Relaxed structures: YGa5N6

In YGa5N6, every Ga atom was replaced by Al or In. Each began in the structure of YGa5N6, and the atoms and the lattice relaxed within its symmetry.

YAl5N6 (P-3m1), relaxed in LDA (SIESTA):
{"group": "P-3m1", "cell": {"a": 2.95, "c": 14.479}, "sites": [["Al", "1b", 0, 0, 0.5], ["Al", "2d", "1/3", "2/3", 0.1808], ["Al", "2d", "1/3", "2/3", 0.6595], ["N", "2c", 0, 0, 0.2611], ["N", "2d", "1/3", "2/3", 0.4203], ["N", "2d", "1/3", "2/3", 0.8956], ["Y", "1a", 0, 0, 0]]}

YIn5N6 (P-3m1), relaxed in PBEsol (VASP):
{"group": "P-3m1", "cell": {"a": 3.33, "c": 16.064}, "sites": [["In", "1b", 0, 0, 0.5], ["In", "2d", "1/3", "2/3", 0.1678], ["In", "2d", "1/3", "2/3", 0.6659], ["N", "2c", 0, 0, 0.2508], ["N", "2d", "1/3", "2/3", 0.417], ["N", "2d", "1/3", "2/3", 0.9153], ["Y", "1a", 0, 0, 0]]}

YIn5N6 (P-3m1), relaxed in LDA (SIESTA):
{"group": "P-3m1", "cell": {"a": 3.315, "c": 15.986}, "sites": [["In", "1b", 0, 0, 0.5], ["In", "2d", "1/3", "2/3", 0.1676], ["In", "2d", "1/3", "2/3", 0.666], ["N", "2c", 0, 0, 0.2506], ["N", "2d", "1/3", "2/3", 0.417], ["N", "2d", "1/3", "2/3", 0.9157], ["Y", "1a", 0, 0, 0]]}

YAl5N6 (P-3m1), held on the lattice of YGa5N6, relaxed in r2SCAN (VASP):
{"group": "P-3m1", "cell": {"a": 3.086, "c": 14.953}, "sites": [["Al", "1b", 0, 0, 0.5], ["Al", "2d", "1/3", "2/3", 0.1801], ["Al", "2d", "1/3", "2/3", 0.6598], ["N", "2c", 0, 0, 0.2604], ["N", "2d", "1/3", "2/3", 0.4201], ["N", "2d", "1/3", "2/3", 0.8969], ["Y", "1a", 0, 0, 0]]}

YAl5N6 (P-3m1), held on the lattice of YGa5N6, relaxed in PBEsol (VASP):
{"group": "P-3m1", "cell": {"a": 3.083, "c": 14.909}, "sites": [["Al", "1b", 0, 0, 0.5], ["Al", "2d", "1/3", "2/3", 0.1793], ["Al", "2d", "1/3", "2/3", 0.6602], ["N", "2c", 0, 0, 0.2598], ["N", "2d", "1/3", "2/3", 0.4199], ["N", "2d", "1/3", "2/3", 0.8978], ["Y", "1a", 0, 0, 0]]}

YAl5N6 (P-3m1), held on the lattice of YGa5N6, relaxed in LDA (SIESTA):
{"group": "P-3m1", "cell": {"a": 3.07, "c": 14.851}, "sites": [["Al", "1b", 0, 0, 0.5], ["Al", "2d", "1/3", "2/3", 0.1791], ["Al", "2d", "1/3", "2/3", 0.6604], ["N", "2c", 0, 0, 0.2597], ["N", "2d", "1/3", "2/3", 0.4199], ["N", "2d", "1/3", "2/3", 0.8979], ["Y", "1a", 0, 0, 0]]}
